Relaxed structures: CoPd2

One point defect at a time was put into CoPd2: Pd-on-Co antisite; Pd vacancy. The perfect cell has 27 atoms. Its lattice was held, and the atoms relaxed.

CoPd2 (I4/mmm), spin-polarized, relaxed in PBEsol:
{"group": "I4/mmm", "cell": {"a": 2.687, "c": 11.096}, "sites": [["Co", "2a", 0, 0, 0], ["Pd", "4e", 0, 0, 0.3426]]}

A neutral Pd-on-Co antisite in CoPd2 (I4/mmm), 27-atom cell, spin-polarized, relaxed in PBEsol:
{"group": "I4/mmm", "cell": {"a": 8.06, "c": 11.096}, "sites": [["Co", "8h", 0.1669, 0.1669, 0.5], ["Co", "8i", 0, 0.3387, 0], ["Pd", "2a", 0, 0, 0], ["Pd", "4e", 0, 0, 0.3433], ["Pd", "16m", 0.1689, 0.1689, 0.1606], ["Pd", "16n", 0, 0.3333, 0.3428]]}

A neutral Pd-on-Co antisite in CoPd2 (I4/mmm), 27-atom cell, spin-polarized, relaxed in r2SCAN:
{"group": "I4/mmm", "cell": {"a": 8.12, "c": 11.294}, "sites": [["Co", "8h", 0.1683, 0.1683, 0.5], ["Co", "8i", 0, 0.3331, 0], ["Pd", "2a", 0, 0, 0], ["Pd", "4e", 0, 0, 0.3441], ["Pd", "16m", 0.1687, 0.1687, 0.1619], ["Pd", "16n", 0, 0.3339, 0.3433]]}

A neutral Pd vacancy in CoPd2 (I4/mmm), 27-atom cell, spin-polarized, relaxed in PBEsol:
{"group": "I4mm", "cell": {"a": 8.06, "c": 11.096}, "sites": [["Co", "2a", 0, 0, 0.6667], ["Co", "8c", 0.1624, 0.1624, 0.1667], ["Co", "8d", 0, 0.3392, 0.6651], ["Pd", "2a", 0, 0, 0.3273], ["Pd", "8c", 0.1666, 0.1666, 0.8222], ["Pd", "8c", 0.1681, 0.1681, 0.5109], ["Pd", "8d", 0, 0.3234, 0.0086], ["Pd", "8d", 0, 0.3336, 0.3258]]}

A neutral Pd vacancy in CoPd2 (I4/mmm), 27-atom cell, spin-polarized, relaxed in r2SCAN:
{"group": "I4mm", "cell": {"a": 8.12, "c": 11.294}, "sites": [["Co", "2a", 0, 0, 0.6673], ["Co", "8c", 0.162, 0.162, 0.1659], ["Co", "8d", 0, 0.3362, 0.6651], ["Pd", "2a", 0, 0, 0.327], ["Pd", "8c", 0.1659, 0.1659, 0.824], ["Pd", "8c", 0.1675, 0.1675, 0.5093], ["Pd", "8d", 0, 0.3241, 0.0097], ["Pd", "8d", 0, 0.334, 0.3251]]}
